LaRuAs2 (R-3m)

LaRuAs2 was built from LaIrAs2 (R-3m) by replacing Ir by Ru.

Method
We optimised the atoms and lattice with plane-wave PBEsol in our DFT code, keeping the symmetry. For comparison we relaxed it with the machine-learned potential PET-MAD-S 1.6.

Computing times, on virtual CPUs of a shared AMD EPYC server
Method | k-points | One run
PBEsol (our DFT code) | 10×10×10 | 25 s on 1 CPU
r2SCAN (our DFT code) | 10×10×10 | 23 s on 1 CPU
TM (VASP) | 10×10×10 | not given
HSE06 (our DFT code) | 8×8×8 | 35 s on 4 CPUs
PET-MAD-S 1.6 | n/a | under 1 s on 1 CPU
PBEsol+DMFT (w2dynamics) | 12×12×12 | not given
One run is the wall time to compute the 4-atom cell from scratch, at fixed geometry with those k-points, plus any analysis of its bands, orbitals and charges, which differs between methods. DMFT's k-points and times are for primitive cells, which can have fewer atoms, and one run covers its bands and all the iterations of its loop.

The plasma energy is the unscreened one, from the bands' slopes on the Fermi surface, which was sampled on a fine grid of its own, and not on the k-mesh. It is not the plasmon's energy, which is shifted by transitions between bands. Among metals that have been measured, Drude fits to optical data mostly come within 10% of such values for simple and noble metals. They are up to about 40% lower for transition metals and their compounds, and lower still for strongly correlated ones. The mean over directions is a root mean square. The product ρλ of resistivity and mean free path follows from the Fermi surface alone, which was sampled on a fine grid of its own, and not on the k-mesh. It assumes one mean free path λ for all electrons, and gives neither ρ nor λ by itself. The smaller it is, the less resistivity a thin film's or wire's surfaces add. As a guide to real films it is rough: among metals that have been measured, fits to resistivity against thickness match it for some, and are larger for most, at times tenfold. The mean over directions is a harmonic one.

Properties
Method | Formation energy (eV/atom) | Volume per atom (Å³) | Drude plasma energy (mean over directions), in eV | Resistivity times mean free path, ρλ (mean over directions), in 10⁻¹⁶ Ω m²
PBEsol | −0.848 | 19.58 | 4.03 | 15.2
PET-MAD-S 1.6 | −0.897 | 20.38 | n/a | n/a

It has no band gap in PBEsol, and the states at the Fermi level are mainly Ru d and As p. It has none in HSE06 either. Dynamical mean-field theory (PBEsol+DMFT in w2dynamics; U = 4.7 eV and J = 0.62 eV on Ru d; a static U of 2 eV on As p; no 4f states) describes the paramagnet at 600 K. Such results depend on U and J, and some true Mott insulators stay metals. The paramagnet is a Fermi liquid. It has a mass enhancement of 1.1 and no large unscreened d moment.

Stability
At 0 K, PBEsol finds an imaginary vibration in a supercell of 256 atoms, which may only come from too few k-points, though r2SCAN in our DFT code finds no imaginary vibration at the zone centre.

Structure
The crystal is trigonal (R-3m). Its primitive cell in extended XYZ format, in Å:
4
Lattice="-4.2083 0 0 2.1041 -3.6445 0 2.1041 1.2148 5.1067" pbc="T T T"
As 0 0 3.336
As 0 -2.43 1.771
La 0 0 0
Ru 2.104 -1.215 2.553